Relaxed structures: SiS2

In SiS2, a fraction x of the S atoms was replaced by O. Every composition used one cell of 6 atoms with 4 of these sites, and the atoms and the lattice relaxed.

SiS2 (I-42d), relaxed in HSE06 (VASP):
{"group": "I-42d", "cell": {"a": 5.58, "c": 8.664}, "sites": [["S", "8d", 0.2141, 0.75, 0.125], ["Si", "4a", 0, 0, 0]]}

SiS2 (I-42d), relaxed in vdW-DF3-opt2 (Quantum ESPRESSO):
{"group": "I-42d", "cell": {"a": 5.424, "c": 8.789}, "sites": [["S", "8d", 0.2322, 0.75, 0.125], ["Si", "4a", 0, 0, 0]]}

SiS2 (I-42d), relaxed in revTPSS (VASP):
{"group": "I-42d", "cell": {"a": 5.586, "c": 8.573}, "sites": [["S", "8d", 0.219, 0.75, 0.125], ["Si", "4a", 0, 0, 0]]}

SiS2 (I-42d), relaxed in WC (SIESTA):
{"group": "I-42d", "cell": {"a": 5.425, "c": 8.78}, "sites": [["S", "8d", 0.2347, 0.75, 0.125], ["Si", "4a", 0, 0, 0]]}

Si2S3O (C2), relaxed in HSE06 (VASP):
{"group": "C2", "cell": {"a": 9.645, "b": 5.689, "c": 5.256, "beta": 120.25}, "sites": [["O", "2b", 0, 0.0153, 0.5], ["S", "2a", 0, 0.3245, 0], ["S", "4c", 0.2255, 0.8425, 0.2663], ["Si", "4c", 0.1184, 0.1126, 0.3842]]}

Si2S3O (C2), relaxed in PBEsol (VASP):
{"group": "C2", "cell": {"a": 9.629, "b": 5.606, "c": 5.188, "beta": 120.35}, "sites": [["O", "2b", 0, 0.0037, 0.5], ["S", "2a", 0, 0.3352, 0], ["S", "4c", 0.226, 0.8435, 0.2544], ["Si", "4c", 0.1187, 0.112, 0.3844]]}

Si2S3O (C2), relaxed in revTPSS (VASP):
{"group": "C2", "cell": {"a": 9.651, "b": 5.694, "c": 5.257, "beta": 120.59}, "sites": [["O", "2b", 0, 0.0081, 0.5], ["S", "2a", 0, 0.3285, 0], ["S", "4c", 0.226, 0.8444, 0.2614], ["Si", "4c", 0.1186, 0.1123, 0.3847]]}

SiSO (I212121), unstable to distortion according to a learned potential, relaxed in HSE06 (VASP):
{"group": "I2_12_12_1", "cell": {"a": 4.802, "b": 5.715, "c": 8.202}, "sites": [["O", "4b", 0.25, 0.1441, 0.5], ["S", "4a", 0.2237, 0.5, 0.75], ["Si", "4c", 0, 0.25, 0.6129]]}

SiSO (I212121), unstable to distortion according to a learned potential, relaxed in PBEsol (VASP):
{"group": "I2_12_12_1", "cell": {"a": 4.762, "b": 5.631, "c": 8.187}, "sites": [["O", "4b", 0.25, 0.1335, 0.5], ["S", "4a", 0.2356, 0.5, 0.75], ["Si", "4c", 0, 0.25, 0.6136]]}

SiSO (I212121), unstable to distortion according to a learned potential, relaxed in vdW-DF3-opt2 (Quantum ESPRESSO):
{"group": "I2_12_12_1", "cell": {"a": 4.73, "b": 5.565, "c": 8.251}, "sites": [["O", "4b", 0.25, 0.1284, 0.5], ["S", "4a", 0.243, 0.5, 0.75], ["Si", "4c", 0, 0.25, 0.6135]]}

SiSO (I212121), unstable to distortion according to a learned potential, relaxed in revTPSS (VASP):
{"group": "I2_12_12_1", "cell": {"a": 4.801, "b": 5.713, "c": 8.189}, "sites": [["O", "4b", 0.25, 0.137, 0.5], ["S", "4a", 0.2293, 0.5, 0.75], ["Si", "4c", 0, 0.25, 0.6134]]}

SiSO (I212121), unstable to distortion according to a learned potential, relaxed in WC (SIESTA):
{"group": "I2_12_12_1", "cell": {"a": 4.706, "b": 5.534, "c": 8.221}, "sites": [["O", "4b", 0.25, 0.1217, 0.5], ["S", "4a", 0.2496, 0.5, 0.75], ["Si", "4c", 0, 0.25, 0.6142]]}

Si2SO3 (C2), relaxed in HSE06 (VASP):
{"group": "C2", "cell": {"a": 8.904, "b": 4.898, "c": 5.419, "beta": 120.52}, "sites": [["O", "2a", 0, 0.766, 0], ["O", "4c", 0.2401, 0.5956, 0.8948], ["S", "2b", 0, 0.0738, 0.5], ["Si", "4c", 0.1307, 0.8595, 0.8914]]}

Si2SO3 (C2), relaxed in PBEsol (VASP):
{"group": "C2", "cell": {"a": 8.898, "b": 4.863, "c": 5.356, "beta": 120.33}, "sites": [["O", "2a", 0, 0.753, 0], ["O", "4c", 0.2411, 0.5962, 0.8847], ["S", "2b", 0, 0.0851, 0.5], ["Si", "4c", 0.1304, 0.8597, 0.8902]]}

Si2SO3 (C2), relaxed in revTPSS (VASP):
{"group": "C2", "cell": {"a": 8.934, "b": 4.91, "c": 5.424, "beta": 120.56}, "sites": [["O", "2a", 0, 0.759, 0], ["O", "4c", 0.2408, 0.5966, 0.8893], ["S", "2b", 0, 0.0778, 0.5], ["Si", "4c", 0.1305, 0.86, 0.8909]]}

SiO2 (I-42d), relaxed in HSE06 (VASP):
{"group": "I-42d", "cell": {"a": 5.034, "c": 7.334}, "sites": [["O", "8d", 0.0807, 0.75, 0.125], ["Si", "4a", 0, 0, 0]]}

SiO2 (I-42d), relaxed in vdW-DF3-opt2 (Quantum ESPRESSO):
{"group": "I-42d", "cell": {"a": 4.877, "c": 7.342}, "sites": [["O", "8d", 0.1167, 0.75, 0.125], ["Si", "4a", 0, 0, 0]]}

SiO2 (I-42d), relaxed in revTPSS (VASP):
{"group": "I-42d", "cell": {"a": 5.043, "c": 7.376}, "sites": [["O", "8d", 0.0876, 0.75, 0.125], ["Si", "4a", 0, 0, 0]]}

SiO2 (I-42d), relaxed in WC (SIESTA):
{"group": "I-42d", "cell": {"a": 4.751, "c": 7.343}, "sites": [["O", "8d", 0.1364, 0.75, 0.125], ["Si", "4a", 0, 0, 0]]}
